Relaxed structures: MgCd2SSe2

In MgCd2SSe2, one Se atom in 18 (next to 3 Cd and 3 Mg) was replaced by Te or Bi. All runs used one cell of 54 atoms, in which the atoms and the lattice relaxed.

MgCd2SSe2 (P3m1), relaxed in r2SCAN+D3(BJ):
{"group": "P3m1", "cell": {"a": 3.89, "c": 9.548}, "sites": [["Cd", "1a", 0, 0, 0.9888], ["Cd", "1b", "1/3", "2/3", 0.3379], ["Mg", "1c", "2/3", "1/3", 0.676], ["S", "1b", "1/3", "2/3", 0.8229], ["Se", "1a", 0, 0, 0.5126], ["Se", "1c", "2/3", "1/3", 0.1618]]}

Te substituting for Se (next to 3 Cd and 3 Mg) in MgCd2SSe2 (P3m1), 1 in 18, relaxed in r2SCAN:
{"group": "R3m", "cell": {"a": 11.783, "c": 28.914}, "sites": [["Cd", "3a", 0, 0, 0.3279], ["Cd", "3a", 0, 0, 0.6632], ["Cd", "3a", 0, 0, 0.998], ["Cd", "9b", 0.1029, 0.5514, 0.7771], ["Cd", "9b", 0.1105, 0.5552, 0.1127], ["Cd", "9b", 0.1107, 0.5553, 0.4466], ["Cd", "18c", 0.0022, 0.3353, 0.3298], ["Mg", "9b", 0.2169, 0.4338, 0.8941], ["Mg", "9b", 0.2212, 0.1106, 0.5584], ["Mg", "9b", 0.2221, 0.4441, 0.5586], ["S", "9b", 0.1099, 0.5549, 0.9417], ["S", "9b", 0.1102, 0.2205, 0.9416], ["S", "9b", 0.1102, 0.2205, 0.6074], ["Se", "3a", 0, 0, 0.5032], ["Se", "3a", 0, 0, 0.8375], ["Se", "9b", 0.2206, 0.1103, 0.3868], ["Se", "9b", 0.2208, 0.4415, 0.7193], ["Se", "9b", 0.2215, 0.1107, 0.7213], ["Se", "18c", 0.0014, 0.3334, 0.5044], ["Te", "3a", 0, 0, 0.1686]]}

Te substituting for Se (next to 3 Cd and 3 Mg) in MgCd2SSe2 (P3m1), 1 in 18, relaxed in PBEsol:
{"group": "R3m", "cell": {"a": 11.693, "c": 28.627}, "sites": [["Cd", "3a", 0, 0, 0.3277], ["Cd", "3a", 0, 0, 0.6631], ["Cd", "3a", 0, 0, 0.9983], ["Cd", "9b", 0.1025, 0.5512, 0.777], ["Cd", "9b", 0.1103, 0.5552, 0.1125], ["Cd", "9b", 0.1106, 0.5553, 0.4465], ["Cd", "18c", 0.0022, 0.3353, 0.3297], ["Mg", "9b", 0.217, 0.4341, 0.8944], ["Mg", "9b", 0.2212, 0.1106, 0.5585], ["Mg", "9b", 0.2221, 0.4442, 0.5588], ["S", "9b", 0.1099, 0.2199, 0.9421], ["S", "9b", 0.1101, 0.5551, 0.9418], ["S", "9b", 0.1102, 0.2203, 0.6077], ["Se", "3a", 0, 0, 0.5026], ["Se", "3a", 0, 0, 0.8371], ["Se", "9b", 0.2203, 0.1102, 0.3866], ["Se", "9b", 0.2206, 0.4412, 0.7194], ["Se", "9b", 0.2214, 0.1107, 0.7212], ["Se", "18c", 0.0013, 0.3334, 0.5041], ["Te", "3a", 0, 0, 0.168]]}

Te substituting for Se (next to 3 Cd and 3 Mg) in MgCd2SSe2 (P3m1), 1 in 18, relaxed in r2SCAN+D3(BJ):
{"group": "R3m", "cell": {"a": 11.707, "c": 28.73}, "sites": [["Cd", "3a", 0, 0, 0.3278], ["Cd", "3a", 0, 0, 0.6631], ["Cd", "3a", 0, 0, 0.9979], ["Cd", "9b", 0.1029, 0.5514, 0.7771], ["Cd", "9b", 0.1105, 0.5552, 0.1127], ["Cd", "9b", 0.1106, 0.5553, 0.4466], ["Cd", "18c", 0.0022, 0.3352, 0.3297], ["Mg", "9b", 0.217, 0.434, 0.8941], ["Mg", "9b", 0.2213, 0.1107, 0.5583], ["Mg", "9b", 0.2221, 0.4441, 0.5586], ["S", "9b", 0.1099, 0.5549, 0.9415], ["S", "9b", 0.1102, 0.2203, 0.9416], ["S", "9b", 0.1103, 0.2206, 0.6073], ["Se", "3a", 0, 0, 0.5033], ["Se", "3a", 0, 0, 0.8377], ["Se", "9b", 0.2205, 0.1102, 0.3867], ["Se", "9b", 0.2208, 0.4416, 0.7195], ["Se", "9b", 0.2215, 0.1107, 0.7213], ["Se", "18c", 0.0014, 0.3334, 0.5045], ["Te", "3a", 0, 0, 0.1688]]}

Bi substituting for Se (next to 3 Cd and 3 Mg) in MgCd2SSe2 (P3m1), 1 in 18, spin-polarized, relaxed in r2SCAN:
{"group": "R3m", "cell": {"a": 11.768, "c": 29.107}, "sites": [["Bi", "3a", 0, 0, 0.1661], ["Cd", "3a", 0, 0, 0.3281], ["Cd", "3a", 0, 0, 0.6631], ["Cd", "3a", 0, 0, 0.9993], ["Cd", "9b", 0.1027, 0.5513, 0.7756], ["Cd", "9b", 0.1099, 0.5549, 0.1127], ["Cd", "9b", 0.1103, 0.5551, 0.4468], ["Cd", "18c", 0.0039, 0.3364, 0.3297], ["Mg", "9b", 0.2153, 0.4305, 0.896], ["Mg", "9b", 0.2196, 0.1098, 0.558], ["Mg", "9b", 0.2215, 0.1108, 0.8923], ["S", "9b", 0.1092, 0.2184, 0.6067], ["S", "9b", 0.1096, 0.2193, 0.9419], ["S", "9b", 0.1099, 0.5549, 0.9423], ["Se", "3a", 0, 0, 0.5021], ["Se", "3a", 0, 0, 0.8374], ["Se", "9b", 0.2187, 0.4374, 0.7174], ["Se", "9b", 0.2207, 0.1103, 0.3872], ["Se", "9b", 0.221, 0.1105, 0.7219], ["Se", "18c", 0.0013, 0.3338, 0.5049]]}

Bi substituting for Se (next to 3 Cd and 3 Mg) in MgCd2SSe2 (P3m1), 1 in 18, spin-polarized, relaxed in PBEsol:
{"group": "R3m", "cell": {"a": 11.675, "c": 28.848}, "sites": [["Bi", "3a", 0, 0, 0.1647], ["Cd", "3a", 0, 0, 0], ["Cd", "3a", 0, 0, 0.3275], ["Cd", "3a", 0, 0, 0.663], ["Cd", "9b", 0.1003, 0.5502, 0.7752], ["Cd", "9b", 0.1094, 0.5547, 0.1124], ["Cd", "9b", 0.11, 0.555, 0.4468], ["Cd", "18c", 0.004, 0.3365, 0.3296], ["Mg", "9b", 0.2153, 0.4306, 0.8964], ["Mg", "9b", 0.2196, 0.1098, 0.558], ["Mg", "9b", 0.2213, 0.1106, 0.8928], ["S", "9b", 0.1089, 0.2179, 0.607], ["S", "9b", 0.1091, 0.2182, 0.9427], ["S", "9b", 0.1104, 0.5552, 0.9424], ["Se", "3a", 0, 0, 0.501], ["Se", "3a", 0, 0, 0.8367], ["Se", "9b", 0.2183, 0.4366, 0.7177], ["Se", "9b", 0.2198, 0.1099, 0.3867], ["Se", "9b", 0.221, 0.1105, 0.7219], ["Se", "18c", 0.0011, 0.3339, 0.5049]]}

Bi substituting for Se (next to 3 Cd and 3 Mg) in MgCd2SSe2 (P3m1), 1 in 18, spin-polarized, relaxed in r2SCAN+D3(BJ):
{"group": "R3m", "cell": {"a": 11.692, "c": 28.925}, "sites": [["Bi", "3a", 0, 0, 0.1667], ["Cd", "3a", 0, 0, 0.328], ["Cd", "3a", 0, 0, 0.663], ["Cd", "3a", 0, 0, 0.9991], ["Cd", "9b", 0.1031, 0.5515, 0.7757], ["Cd", "9b", 0.1099, 0.555, 0.1127], ["Cd", "9b", 0.1101, 0.5551, 0.4468], ["Cd", "18c", 0.0038, 0.3363, 0.3296], ["Mg", "9b", 0.2156, 0.4312, 0.8959], ["Mg", "9b", 0.22, 0.11, 0.558], ["Mg", "9b", 0.2215, 0.1108, 0.8924], ["S", "9b", 0.1094, 0.2187, 0.6067], ["S", "9b", 0.1096, 0.2192, 0.942], ["S", "9b", 0.1097, 0.5548, 0.9421], ["Se", "3a", 0, 0, 0.5023], ["Se", "3a", 0, 0, 0.8376], ["Se", "9b", 0.2188, 0.4377, 0.7177], ["Se", "9b", 0.2205, 0.1103, 0.387], ["Se", "9b", 0.221, 0.1105, 0.7218], ["Se", "18c", 0.0012, 0.3337, 0.505]]}
